Crystal record: BaMg2Cd3 (P4/mmm)

BaMg2Cd3 was modelled from CaMg2Au3 (P4/mmm) by replacing Ca by Ba, then replacing Au by Cd.

Method
We optimised the atoms and lattice with plane-wave r2SCAN in our DFT code, keeping the symmetry. For comparison we relaxed it with the hybrid HSE06 (our DFT code), PBEsol (our DFT code) and the machine-learned potential PET-OMat-S.

Computing times, on virtual CPUs of a shared AMD EPYC server
Method | k-points | One run
r2SCAN (our DFT code) | 11×11×4 | 45 s on 1 CPU
r2SCAN (VASP) | 11×11×4 | not given
PBEsol (our DFT code) | 11×11×4 | 34 s on 1 CPU
r2SCAN+rVV10 (our DFT code) | 11×11×4 | 32 s on 1 CPU
MVS (VASP) | 11×11×4 | not given
HSE06 (our DFT code) | 9×9×3 | 28 s on 6 CPUs
PET-OMat-S | n/a | under 1 s on 1 CPU
One run is the wall time to compute the 6-atom cell from scratch, at fixed geometry with those k-points, plus any analysis of its bands, orbitals and charges, which differs between methods.

HSE06 tends to make a metal's bands too wide and its moments too large, so a GGA is often nearer to measurement. The density of states is a broadened average over interpolated bands, and can be 20% or more from the value at the Fermi level itself.

Structure
The crystal is tetragonal (P4/mmm). Its primitive cell in fractional coordinates:
a, b, c = 3.659, 3.659, 11.487 Å; α, β, γ = 90°, 90°, 90°
Mg 0 0 0.356
Mg 0 0 0.644
Ba 0 0 0
Cd 0.5 0.5 0.5
Cd 0.5 0.5 0.2198
Cd 0.5 0.5 0.7802

Properties
Property | Method and value
Formation energy (eV/atom) | r2SCAN gives −0.167, HSE06 gives −0.159, PBEsol gives −0.172, PET-OMat-S gives −0.172
Volume per atom (Å³) | r2SCAN gives 25.64, HSE06 gives 26.59, PBEsol gives 24.77, PET-OMat-S gives 26.59
Bulk modulus (GPa) | PBEsol gives 37, PET-OMat-S gives 30
Density of states at E_F (states/eV per atom) | r2SCAN gives 0.44, HSE06 gives 0.50, PBEsol gives 0.47
Shear modulus (GPa) | PBEsol gives 22, PET-OMat-S gives 14
Debye temperature from elasticity (K) | PBEsol gives 221, PET-OMat-S gives 180
Highest phonon at Γ (cm⁻¹) | HSE06 gives 183, PBEsol gives 197, PET-OMat-S gives 181

It has no band gap in r2SCAN. It has none in HSE06 either.

Stability
At 0 K, PBEsol finds no imaginary vibration at the zone centre, though PET-OMat-S finds a vibration that is very soft or unstable.